Trigonal Na2La2S3Se from first principles

This crystal was built from Cs2La2S3Se (P3m1) by replacing Cs by Na.

How was it computed?
The geometry is from r2SCAN (our DFT code, 500 eV cutoff) under symmetry constraints. Single-point runs followed with the hybrid HSE06 (VASP) and the hybrid DD-RSH-CAM+SOC (our DFT code). Values from PBEsol (our DFT code) follow a separate relaxation.

Computing times, on virtual CPUs of a shared AMD EPYC server
Method | k-points | One run
r2SCAN (our DFT code) | 8×8×2 | 32 s on 1 CPU
PBEsol (our DFT code) | 8×8×2 | 24 s on 1 CPU
MGGAC (VASP) | 8×8×2 | not given
HSE06 (VASP) | 5×5×1 | not given
DD-RSH-CAM+SOC (our DFT code) | 5×5×1 | 3.8 min on 2 CPUs
One run is the wall time to compute the 8-atom cell from scratch, at fixed geometry with those k-points, plus any analysis of its bands, orbitals and charges, which differs between methods. One run of DD-RSH-CAM+SOC (our DFT code) leaves out the run for its permittivity.

The formation energy's elemental references include the S8 molecule. DD-RSH-CAM is a range-separated dielectric-dependent hybrid on PBE, with full exact exchange at short range and a share 1/ε∞ at long range. Its range is here the published mean, and isn't fitted. By the cell's electronic permittivity in r2SCAN, 1/ε∞ is 20.7%.

What does the calculation predict?
Band gap (eV): r2SCAN gives 2.59, HSE06 gives 3.03, PBEsol gives 2.10, DD-RSH-CAM+SOC gives 3.50
Formation energy (eV/atom): r2SCAN gives −2.085, PBEsol gives −1.805
Volume per atom (Å³): r2SCAN gives 26.97, PBEsol gives 26.06
Bulk modulus (GPa): PBEsol gives 40
Harmonic-mean electron mass (m_e): r2SCAN gives 0.704, PBEsol gives 0.666
Harmonic-mean hole mass (m_e): r2SCAN gives 0.97, PBEsol gives 0.92

In r2SCAN the gap is indirect; the valence edge is mainly S p and Se p; the conduction edge is mainly La d. PBEsol+D3(BJ) in the program GPAW has no result, as it didn't converge within the allowed steps. SCAN in the program VASP has no result, as its relaxation didn't settle in 14 steps.

What is known of its stability?
At 0 K, r2SCAN finds a vibration that is very soft or unstable.

Where are the atoms?
The crystal is trigonal (P3m1). Its primitive cell in fractional coordinates:
a, b, c = 4.235, 4.235, 13.893 Å; α, β, γ = 90°, 90°, 120°
S 0 0 0.3566
S 0.3333 0.6667 0.1318
S 0.3333 0.6667 0.8645
Se 0 0 0.6282
Na 0 0 0.9996
Na 0.3333 0.6667 0.4913
La 0.6667 0.3333 0.2446
La 0.6667 0.3333 0.753